Relaxed structures: BaScAsO5

One point defect at a time was put into BaScAsO5: As vacancy; Ba vacancy. The perfect cell has 32 atoms. Its lattice was held, and the atoms relaxed.

BaScAsO5 (C2/c), relaxed in HSE06:
{"group": "C2/c", "cell": {"a": 7.186, "b": 9.594, "c": 7.438, "beta": 112.86}, "sites": [["As", "4e", 0, 0.313, 0.25], ["Ba", "4e", 0, 0.3285, 0.75], ["O", "4e", 0, 0.0675, 0.75], ["O", "8f", 0.094, 0.2113, 0.1187], ["O", "8f", 0.1779, 0.4174, 0.4084], ["Sc", "4a", 0, 0, 0]]}

BaScAsO5 (C2/c), relaxed in PBEsol:
{"group": "C2/c", "cell": {"a": 7.132, "b": 9.563, "c": 7.403, "beta": 112.88}, "sites": [["As", "4e", 0, 0.3133, 0.25], ["Ba", "4e", 0, 0.3291, 0.75], ["O", "4e", 0, 0.069, 0.75], ["O", "8f", 0.0964, 0.2108, 0.1172], ["O", "8f", 0.1794, 0.4189, 0.4133], ["Sc", "4a", 0, 0, 0]]}

BaScAsO5 (C2/c), relaxed in r2SCAN:
{"group": "C2/c", "cell": {"a": 7.164, "b": 9.616, "c": 7.427, "beta": 112.84}, "sites": [["As", "4e", 0, 0.3123, 0.25], ["Ba", "4e", 0, 0.33, 0.75], ["O", "4e", 0, 0.0683, 0.75], ["O", "8f", 0.0953, 0.2106, 0.1187], ["O", "8f", 0.1783, 0.4164, 0.4112], ["Sc", "4a", 0, 0, 0]]}

A neutral As vacancy in BaScAsO5 (C2/c), 32-atom cell, spin-polarized, relaxed in HSE06:
31
Lattice="-7.1856 0 0.0154 0.7176 -4.7968 6.8519 0.7176 4.7968 6.8519" pbc="T T T"
O -0.23 -0.505 1.943
O -3.383 -0.767 2.634
O -6.75 0.136 3.081
Sc -1.606 -0.04 3.423
O -1.112 -2.007 4.232
As -2.156 -2.974 5.145
O -2.156 0.619 5.145
Ba -2.156 3.178 5.145
Ba -5.749 -1.425 5.152
O -3.201 -2.007 6.058
O -1.33 -3.959 6.229
O -0.031 3.072 6.336
Sc -2.707 -0.04 6.866
O -4.749 0.136 7.223
O -4.325 3.929 7.356
O -6.212 -2.693 7.643
O -0.929 -0.767 7.656
O -2.465 1.923 7.722
O -4.082 -0.505 8.347
Ba 0.2 1.633 8.445
As -3.547 2.97 8.49
Ba -3.795 -3.164 8.697
As -0.049 -1.827 8.651
O -1.13 -2.874 9.419
O -4.569 2.103 9.513
O 0.729 -0.868 9.785
Sc -4.237 0.089 10.42
O -3.564 -1.725 10.805
O -2.266 0.838 10.913
O -5.032 0.843 12.004
Sc 1.36 0.089 13.573

A neutral As vacancy in BaScAsO5 (C2/c), 32-atom cell, spin-polarized, relaxed in PBEsol:
31
Lattice="-7.1323 0 0.0208 0.707 -4.7813 6.8186 0.707 4.7813 6.8186" pbc="T T T"
O -0.167 -0.481 1.968
O -3.35 -0.782 2.635
O -6.656 0.15 3.105
Sc -1.6 -0.051 3.424
O -1.078 -1.984 4.217
As -2.144 -2.973 5.122
Ba -5.71 -1.457 5.132
O -2.144 0.634 5.122
Ba -2.144 3.184 5.122
O -3.211 -1.984 6.027
O -1.333 -3.946 6.247
O -0.027 3.067 6.436
Sc -2.688 -0.051 6.82
O -4.765 0.15 7.159
O -4.287 3.969 7.287
O -6.107 -2.681 7.62
O -0.939 -0.782 7.609
O -2.491 1.894 7.653
O -4.122 -0.481 8.275
As -3.564 2.96 8.438
Ba 0.097 1.626 8.463
Ba -3.678 -3.155 8.599
As -0.018 -1.822 8.624
O -1.09 -2.888 9.409
O -4.606 2.1 9.463
O 0.706 -0.813 9.775
Sc -4.271 0.035 10.353
O -3.554 -1.714 10.627
O -2.248 0.835 10.815
O -5.003 0.837 11.951
Sc 1.396 0.035 13.527

A neutral As vacancy in BaScAsO5 (C2/c), 32-atom cell, spin-polarized, relaxed in r2SCAN:
31
Lattice="-7.1635 0 0.0162 0.7146 -4.808 6.8436 0.7146 4.808 6.8436" pbc="T T T"
O -0.207 -0.508 1.94
O -3.366 -0.783 2.626
O -6.704 0.157 3.092
Sc -1.595 -0.044 3.419
O -1.096 -2.01 4.231
As -2.15 -2.984 5.139
Ba -5.732 -1.406 5.147
O -2.15 0.619 5.139
Ba -2.15 3.189 5.139
O -3.205 -2.01 6.046
O -1.336 -3.967 6.245
O -0.011 3.076 6.354
Sc -2.705 -0.044 6.859
O -4.76 0.157 7.202
O -4.312 3.944 7.322
O -6.176 -2.696 7.637
O -0.934 -0.783 7.652
O -2.468 1.92 7.699
O -4.094 -0.508 8.337
Ba 0.162 1.629 8.471
As -3.551 2.973 8.469
Ba -3.748 -3.179 8.65
As -0.035 -1.835 8.652
O -1.118 -2.888 9.422
O -4.574 2.112 9.501
O 0.726 -0.864 9.8
Sc -4.249 0.081 10.4
O -3.575 -1.732 10.767
O -2.25 0.841 10.876
O -5.017 0.857 11.99
Sc 1.377 0.081 13.565

A neutral Ba vacancy in BaScAsO5 (C2/c), 32-atom cell, spin-polarized, relaxed in HSE06:
31
Lattice="-7.1856 0 0.0154 0.7176 -4.7968 6.8519 0.7176 4.7968 6.8519" pbc="T T T"
O -0.86 -0.647 1.684
O -3.329 -0.861 2.571
Sc -1.153 -0.015 3.664
O -6.512 0.851 4.028
O -1.114 -2.044 4.214
O -4.667 2.816 4.285
As -2.156 -2.973 5.145
O -2.156 0.624 5.145
Ba -2.156 3.179 5.145
As -5.749 1.842 5.152
O 0.355 2.816 6.004
O -3.199 -2.044 6.075
O -1.343 -4.019 6.219
O -4.986 0.851 6.277
Sc -3.16 -0.015 6.625
Sc 0.699 -4.628 6.728
O -2.65 1.987 7.522
O -4.579 4.028 7.575
O -0.984 -0.861 7.718
O -6.104 -2.845 7.792
As -3.638 2.961 8.512
Ba -3.504 -3.263 8.587
As 0.043 -1.836 8.629
O -3.453 -0.647 8.605
Ba -0.091 1.534 8.554
O -4.676 1.952 9.364
O -0.945 -2.809 9.619
O 0.984 -0.768 9.566
Sc -4.294 0.169 10.413
O -2.252 0.778 10.922
O -5.032 0.728 12.004

A neutral Ba vacancy in BaScAsO5 (C2/c), 32-atom cell, spin-polarized, relaxed in PBEsol:
31
Lattice="-7.1323 0 0.0208 0.707 -4.7813 6.8186 0.707 4.7813 6.8186" pbc="T T T"
O -1.019 -0.616 1.646
O -3.272 -0.865 2.594
Sc -1.14 -0.019 3.613
O -6.443 0.833 3.967
O -1.06 -2.027 4.203
O -4.614 2.796 4.247
As -2.144 -2.949 5.122
O -2.144 0.615 5.122
As -5.71 1.824 5.132
Ba -2.144 3.179 5.122
O -3.229 -2.027 6.041
O 0.326 2.796 5.996
O -1.353 -3.999 6.23
O -4.978 0.833 6.297
Sc -3.149 -0.019 6.631
Sc 0.662 -4.673 6.75
O -2.623 2 7.459
O -1.017 -0.865 7.649
O -4.563 4.046 7.556
O -6.047 -2.835 7.73
Ba -3.447 -3.197 8.517
Ba -0.134 1.585 8.545
As -3.625 2.943 8.471
As 0.044 -1.838 8.591
O -3.27 -0.616 8.598
O -4.667 1.946 9.353
O 0.981 -0.735 9.506
O -0.959 -2.781 9.603
Sc -4.244 0.108 10.312
O -2.228 0.783 10.832
O -5.003 0.625 11.951

A neutral Ba vacancy in BaScAsO5 (C2/c), 32-atom cell, spin-polarized, relaxed in r2SCAN:
31
Lattice="-7.1635 0 0.0162 0.7146 -4.808 6.8436 0.7146 4.808 6.8436" pbc="T T T"
O -0.956 -0.636 1.664
O -3.296 -0.881 2.584
Sc -1.141 -0.018 3.647
O -6.471 0.849 3.999
O -1.077 -2.038 4.229
O -4.645 2.818 4.278
As -2.15 -2.963 5.139
O -2.15 0.624 5.139
As -5.732 1.842 5.147
Ba -2.15 3.204 5.139
O -3.224 -2.038 6.048
O 0.344 2.818 5.999
O -1.357 -4.008 6.239
O -4.994 0.849 6.295
Sc -3.16 -0.018 6.63
Sc 0.685 -4.664 6.742
O -2.646 2 7.5
O -4.579 4.04 7.582
O -1.005 -0.881 7.693
O -6.081 -2.853 7.768
As -3.631 2.96 8.506
Ba -3.471 -3.25 8.562
As 0.045 -1.848 8.616
O -3.344 -0.636 8.613
Ba -0.115 1.558 8.559
O -4.668 1.955 9.369
O 0.993 -0.768 9.539
O -0.94 -2.808 9.621
Sc -4.271 0.144 10.379
O -2.23 0.8 10.882
O -5.017 0.685 11.99
